Relaxed structures: FeSb2S4

Hydrostatic pressure was applied to FeSb2S4. The atoms and the lattice relaxed at each pressure.

FeSb2S4 (Pnma), at 3 GPa, relaxed in PBEsol (doubtful):
{"group": "Pnma", "cell": {"a": 10.812, "b": 3.572, "c": 13.125}, "sites": [["Fe", "4c", 0.1637, 0.75, 0.8404], ["S", "4c", 0.0577, 0.25, 0.9034], ["S", "4c", 0.0931, 0.75, 0.6863], ["S", "4c", 0.2203, 0.75, 0.2823], ["S", "4c", 0.2323, 0.25, 0.4858], ["Sb", "4c", 0.0368, 0.75, 0.3979], ["Sb", "4c", 0.1491, 0.25, 0.09]]}

FeSb2S4 (Pnma), at 6 GPa, relaxed in PBEsol (doubtful):
{"group": "Pnma", "cell": {"a": 10.659, "b": 3.556, "c": 12.923}, "sites": [["Fe", "4c", 0.1617, 0.75, 0.8405], ["S", "4c", 0.0562, 0.25, 0.9043], ["S", "4c", 0.0906, 0.75, 0.6847], ["S", "4c", 0.2217, 0.75, 0.281], ["S", "4c", 0.2321, 0.25, 0.4865], ["Sb", "4c", 0.0395, 0.75, 0.4007], ["Sb", "4c", 0.1486, 0.25, 0.0943]]}

FeSb2S4 (Pnma), at 9 GPa, relaxed in PBEsol (doubtful):
{"group": "Pnma", "cell": {"a": 10.528, "b": 3.542, "c": 12.759}, "sites": [["Fe", "4c", 0.1598, 0.75, 0.8407], ["S", "4c", 0.055, 0.25, 0.9054], ["S", "4c", 0.0883, 0.75, 0.6836], ["S", "4c", 0.2232, 0.75, 0.2801], ["S", "4c", 0.2321, 0.25, 0.4874], ["Sb", "4c", 0.0419, 0.75, 0.4029], ["Sb", "4c", 0.1481, 0.25, 0.098]]}

FeSb2S4 (Pnma), at 9 GPa, relaxed in r2SCAN (doubtful):
{"group": "Pnma", "cell": {"a": 10.746, "b": 3.575, "c": 12.994}, "sites": [["Fe", "4c", 0.1665, 0.75, 0.8394], ["S", "4c", 0.0556, 0.25, 0.903], ["S", "4c", 0.0884, 0.75, 0.6846], ["S", "4c", 0.2148, 0.75, 0.2785], ["S", "4c", 0.2307, 0.25, 0.4884], ["Sb", "4c", 0.0383, 0.75, 0.3966], ["Sb", "4c", 0.147, 0.25, 0.087]]}
